Relaxed structures: CuGaBr4

In CuGaBr4, every Br atom was replaced by Cl or I. Each began in the structure of CuGaBr4, and the atoms and the lattice relaxed within its symmetry.

CuGaBr4 (P2/m), unstable to distortion according to a learned potential, relaxed in r2SCAN+D3(BJ) (VASP):
{"group": "P2/m", "cell": {"a": 6.132, "b": 3.739, "c": 6.454, "beta": 90.67}, "sites": [["Br", "2m", 0.2411, 0, 0.3376], ["Br", "2n", 0.2325, 0.5, 0.8165], ["Cu", "1a", 0, 0, 0], ["Ga", "1f", 0, 0.5, 0.5]]}

CuGaCl4 (P2/m), unstable to distortion according to a learned potential, relaxed in r2SCAN+D3(BJ) (VASP):
{"group": "P2/m", "cell": {"a": 5.724, "b": 3.525, "c": 6.165, "beta": 90.02}, "sites": [["Cl", "2m", 0.2394, 0, 0.3426], ["Cl", "2n", 0.227, 0.5, 0.8089], ["Cu", "1a", 0, 0, 0], ["Ga", "1f", 0, 0.5, 0.5]]}

CuGaI4 (P2/m), unstable to distortion according to a learned potential, relaxed in r2SCAN+D3(BJ) (VASP):
{"group": "P2/m", "cell": {"a": 6.713, "b": 4.008, "c": 6.917, "beta": 90.51}, "sites": [["Cu", "1a", 0, 0, 0], ["Ga", "1f", 0, 0.5, 0.5], ["I", "2m", 0.2463, 0, 0.6683], ["I", "2n", 0.2337, 0.5, 0.1737]]}

CuGaI4 (P2/m), unstable to distortion according to a learned potential, relaxed in PBE+D3(BJ) (GPAW):
{"group": "P2/m", "cell": {"a": 6.602, "b": 3.998, "c": 6.906, "beta": 91.03}, "sites": [["Cu", "1a", 0, 0, 0], ["Ga", "1f", 0, 0.5, 0.5], ["I", "2m", 0.2531, 0, 0.67], ["I", "2n", 0.2401, 0.5, 0.1716]]}

CuGaCl4 (P2/m), held on the lattice of CuGaBr4, relaxed in r2SCAN+D3(BJ) (VASP):
{"group": "P2/m", "cell": {"a": 6.133, "b": 3.74, "c": 6.454, "beta": 90.7}, "sites": [["Cl", "2m", 0.2231, 0, 0.3592], ["Cl", "2n", 0.1924, 0.5, 0.8097], ["Cu", "1a", 0, 0, 0], ["Ga", "1f", 0, 0.5, 0.5]]}

CuGaCl4 (P2/m), held on the lattice of CuGaBr4, relaxed in PBE+D3(BJ) (GPAW):
{"group": "P2/m", "cell": {"a": 6.101, "b": 3.752, "c": 6.491, "beta": 90.28}, "sites": [["Cl", "2m", 0.2264, 0, 0.3581], ["Cl", "2n", 0.1959, 0.5, 0.8119], ["Cu", "1a", 0, 0, 0], ["Ga", "1f", 0, 0.5, 0.5]]}
